Relaxed structures: Al2O3

In Al2O3, one Al atom in 16 was replaced by Ti, V or Ga. All runs used one cell of 40 atoms, in which the atoms and the lattice relaxed.

Ti substituting for Al in Al2O3 (R-3c), 1 in 16, spin-polarized, relaxed in r2SCAN (VASP):
{"group": "R3", "cell": {"a": 9.571, "c": 13.057}, "sites": [["Al", "3a", 0, 0, 0.3536], ["Al", "3a", 0, 0, 0.6487], ["Al", "3a", 0, 0, 0.852], ["Al", "9b", 0.0034, 0.5013, 0.3507], ["Al", "9b", 0.166, 0.8319, 0.9813], ["Al", "9b", 0.1665, 0.8329, 0.481], ["Al", "9b", 0.168, 0.3367, 0.1853], ["O", "9b", 0.001, 0.6538, 0.2485], ["O", "9b", 0.0016, 0.3475, 0.7514], ["O", "9b", 0.003, 0.159, 0.2537], ["O", "9b", 0.0143, 0.8219, 0.0802], ["O", "9b", 0.0145, 0.18, 0.5838], ["O", "9b", 0.1527, 0.1515, 0.7498], ["O", "9b", 0.1671, 0.4868, 0.584], ["O", "9b", 0.1683, 0.6791, 0.084], ["Ti", "3a", 0, 0, 0.1444]]}

Ti substituting for Al in Al2O3 (R-3c), 1 in 16, spin-polarized, relaxed in PBE (VASP):
{"group": "R3", "cell": {"a": 9.671, "c": 13.189}, "sites": [["Al", "3a", 0, 0, 0.354], ["Al", "3a", 0, 0, 0.6484], ["Al", "3a", 0, 0, 0.8524], ["Al", "9b", 0.0032, 0.5011, 0.3511], ["Al", "9b", 0.1659, 0.8319, 0.981], ["Al", "9b", 0.1665, 0.8328, 0.4807], ["Al", "9b", 0.1677, 0.3364, 0.1856], ["O", "9b", 0.001, 0.6539, 0.2485], ["O", "9b", 0.0014, 0.3475, 0.7514], ["O", "9b", 0.0026, 0.1585, 0.2536], ["O", "9b", 0.0144, 0.8229, 0.0801], ["O", "9b", 0.0145, 0.1801, 0.5838], ["O", "9b", 0.1527, 0.1516, 0.7498], ["O", "9b", 0.1671, 0.4866, 0.5839], ["O", "9b", 0.1681, 0.6792, 0.084], ["Ti", "3a", 0, 0, 0.1448]]}

V substituting for Al in Al2O3 (R-3c), 1 in 16, spin-polarized, relaxed in r2SCAN (VASP):
{"group": "R3", "cell": {"a": 9.557, "c": 13.038}, "sites": [["Al", "3a", 0, 0, 0.3536], ["Al", "3a", 0, 0, 0.6485], ["Al", "3a", 0, 0, 0.8519], ["Al", "9b", 0.0027, 0.5008, 0.3511], ["Al", "9b", 0.1657, 0.8322, 0.9814], ["Al", "9b", 0.1667, 0.833, 0.4812], ["Al", "9b", 0.1676, 0.3355, 0.185], ["O", "9b", 0.0008, 0.6536, 0.2489], ["O", "9b", 0.001, 0.3474, 0.751], ["O", "9b", 0.002, 0.1577, 0.2529], ["O", "9b", 0.0138, 0.8241, 0.0808], ["O", "9b", 0.0141, 0.18, 0.5836], ["O", "9b", 0.1528, 0.1518, 0.7498], ["O", "9b", 0.167, 0.4867, 0.5838], ["O", "9b", 0.1677, 0.6792, 0.0838], ["V", "3a", 0, 0, 0.1464]]}

V substituting for Al in Al2O3 (R-3c), 1 in 16, spin-polarized, relaxed in PBE (VASP):
{"group": "R3", "cell": {"a": 9.656, "c": 13.171}, "sites": [["Al", "3a", 0, 0, 0.3542], ["Al", "3a", 0, 0, 0.6481], ["Al", "3a", 0, 0, 0.8522], ["Al", "9b", 0.0001, 0.5011, 0.6477], ["Al", "9b", 0.0025, 0.5005, 0.3514], ["Al", "9b", 0.1666, 0.8329, 0.4809], ["Al", "9b", 0.1673, 0.3351, 0.1853], ["O", "9b", 0.0008, 0.6537, 0.2488], ["O", "9b", 0.0009, 0.3474, 0.7509], ["O", "9b", 0.0017, 0.1572, 0.2528], ["O", "9b", 0.0138, 0.8251, 0.0807], ["O", "9b", 0.0141, 0.1801, 0.5836], ["O", "9b", 0.1527, 0.1519, 0.7498], ["O", "9b", 0.1669, 0.4865, 0.5836], ["O", "9b", 0.1676, 0.6793, 0.0838], ["V", "3a", 0, 0, 0.147]]}

Ga substituting for Al in Al2O3 (R-3c), 1 in 16, relaxed in r2SCAN (VASP):
{"group": "R3", "cell": {"a": 9.544, "c": 13.019}, "sites": [["Al", "3a", 0, 0, 0.3514], ["Al", "3a", 0, 0, 0.6485], ["Al", "3a", 0, 0, 0.8521], ["Al", "9b", 0, 0.5002, 0.1478], ["Al", "9b", 0.0021, 0.5007, 0.3511], ["Al", "9b", 0.1664, 0.8327, 0.9814], ["Al", "9b", 0.1675, 0.3351, 0.1854], ["Ga", "3a", 0, 0, 0.1439], ["O", "9b", 0.0005, 0.6533, 0.2495], ["O", "9b", 0.001, 0.3473, 0.7508], ["O", "9b", 0.0021, 0.157, 0.2523], ["O", "9b", 0.0138, 0.8267, 0.082], ["O", "9b", 0.0141, 0.18, 0.5836], ["O", "9b", 0.1529, 0.1523, 0.7499], ["O", "9b", 0.167, 0.4867, 0.5839], ["O", "9b", 0.1675, 0.6798, 0.0837]]}
